Relaxed structures: Mn2ZnO6

One point defect at a time was put into Mn2ZnO6: O vacancy; Mn vacancy; Cu interstitial. The perfect cell has 27 atoms. Its lattice was held, and the atoms relaxed.

Mn2ZnO6 (P-31m), spin-polarized, relaxed in r2SCAN:
{"group": "P-31m", "cell": {"a": 4.832, "c": 4.286}, "sites": [["Mn", "2d", "1/3", "2/3", 0.5], ["O", "6k", 0, 0.3598, 0.2631], ["Zn", "1a", 0, 0, 0]]}

A neutral O vacancy in Mn2ZnO6 (P-31m), 27-atom cell, spin-polarized, relaxed in r2SCAN:
26
Lattice="4.8322 0 4.2863 -2.4161 4.1848 4.2863 -2.4161 -4.1848 4.2863" pbc="T T T"
O 2.91 0 2.906
O -1.552 -2.728 3.15
O 0.873 -1.495 3.104
O 0.873 1.495 3.104
O -1.552 2.728 3.15
O -1.669 0 3.177
Zn 0.088 0 4.261
O -0.822 -1.536 5.425
O -0.822 1.536 5.425
O 1.525 -2.627 5.451
O 1.734 0 5.463
O 1.525 2.627 5.451
Mn -2.437 -1.37 6.432
Mn 2.504 -1.37 6.419
Mn -2.437 1.37 6.432
Mn 2.504 1.37 6.419
Mn 0.054 -2.548 6.542
Mn 0.054 2.548 6.542
O 0.88 -1.462 7.522
O -1.73 0 7.451
O 0.88 1.462 7.522
Zn -0.112 0 8.721
O 1.568 -2.725 9.674
O 1.732 0 9.674
O 1.568 2.725 9.674
Zn -0.225 0 12.658

A neutral O vacancy in Mn2ZnO6 (P-31m), 27-atom cell, spin-polarized, relaxed in PBEsol:
26
Lattice="4.7842 0 4.3097 -2.3921 4.1433 4.3097 -2.3921 -4.1433 4.3097" pbc="T T T"
O 2.897 0 2.954
O 0.862 -1.47 3.112
O 0.862 1.47 3.112
O -1.537 -2.688 3.167
O -1.666 0 3.172
O -1.537 2.688 3.167
Zn 0.061 0 4.293
O 1.503 -2.608 5.478
O -0.818 -1.519 5.462
O 1.716 0 5.476
O -0.818 1.519 5.462
O 1.503 2.608 5.478
Mn 2.476 -1.358 6.442
Mn 2.476 1.358 6.442
Mn -2.415 -1.355 6.467
Mn -2.415 1.355 6.467
Mn 0.056 -2.531 6.587
Mn 0.056 2.531 6.587
O -1.717 0 7.498
O 0.882 -1.438 7.561
O 0.882 1.438 7.561
Zn -0.094 0 8.763
O 1.552 -2.69 9.724
O 1.724 0 9.738
O 1.552 2.69 9.724
Zn -0.207 0 12.734

A neutral Mn vacancy in Mn2ZnO6 (P-31m), 27-atom cell, spin-polarized, relaxed in r2SCAN:
{"group": "C2", "cell": {"a": 9.841, "b": 8.37, "c": 6.459, "beta": 102.17}, "sites": [["Mn", "2b", 0, 0.7942, 0.5], ["Mn", "4c", 0.1484, 0.3484, 0.7969], ["Mn", "4c", 0.1627, 0.9971, 0.8375], ["O", "4c", 0.0166, 0.9881, 0.3067], ["O", "4c", 0.0178, 0.3383, 0.2844], ["O", "4c", 0.0374, 0.6758, 0.3233], ["O", "4c", 0.1408, 0.1636, 0.0074], ["O", "4c", 0.1461, 0.4795, 0.0211], ["O", "4c", 0.1495, 0.8402, 0.0258], ["O", "4c", 0.1788, 0.8395, 0.6288], ["O", "4c", 0.1963, 0.4773, 0.6412], ["O", "4c", 0.1966, 0.1722, 0.6637], ["Zn", "2a", 0, 0.6646, 0], ["Zn", "4c", 0.1662, 0.1632, 0.3323]]}

A neutral Mn vacancy in Mn2ZnO6 (P-31m), 27-atom cell, spin-polarized, relaxed in PBEsol:
{"group": "C2", "cell": {"a": 9.858, "b": 8.287, "c": 6.439, "beta": 102.98}, "sites": [["Mn", "2b", 0, 0.7953, 0.5], ["Mn", "4c", 0.1488, 0.3479, 0.798], ["Mn", "4c", 0.1583, 0.997, 0.8418], ["O", "4c", 0.0153, 0.9882, 0.305], ["O", "4c", 0.0183, 0.3376, 0.2845], ["O", "4c", 0.0372, 0.6758, 0.3223], ["O", "4c", 0.1405, 0.1619, 0.0062], ["O", "4c", 0.1474, 0.4775, 0.0233], ["O", "4c", 0.1491, 0.8416, 0.0243], ["O", "4c", 0.1782, 0.8424, 0.6279], ["O", "4c", 0.1967, 0.478, 0.6415], ["O", "4c", 0.1977, 0.1716, 0.6669], ["Zn", "2a", 0, 0.663, 0], ["Zn", "4c", 0.1671, 0.164, 0.3338]]}

A neutral Cu interstitial in Mn2ZnO6 (P-31m), 27-atom cell, spin-polarized, relaxed in r2SCAN (doubtful):
{"group": "R32", "cell": {"a": 8.37, "c": 12.859}, "sites": [["Cu", "3b", 0, 0, 0.5], ["Mn", "3a", 0, 0, 0], ["Mn", "6c", 0, 0, 0.3094], ["Mn", "9d", 0, 0.3308, 0], ["O", "18f", 0.0852, 0.2162, 0.755], ["O", "18f", 0.0995, 0.2189, 0.0762], ["O", "18f", 0.1038, 0.896, 0.405], ["Zn", "9e", 0, 0.6587, 0.5]]}

A neutral Cu interstitial in Mn2ZnO6 (P-31m), 27-atom cell, spin-polarized, relaxed in PBEsol (doubtful):
{"group": "R32", "cell": {"a": 8.287, "c": 12.929}, "sites": [["Cu", "3b", 0, 0, 0.5], ["Mn", "3a", 0, 0, 0], ["Mn", "6c", 0, 0, 0.3108], ["Mn", "9d", 0, 0.3298, 0], ["O", "18f", 0.0857, 0.2164, 0.7537], ["O", "18f", 0.0986, 0.2184, 0.0764], ["O", "18f", 0.1043, 0.2096, 0.4046], ["Zn", "9e", 0, 0.6586, 0.5]]}
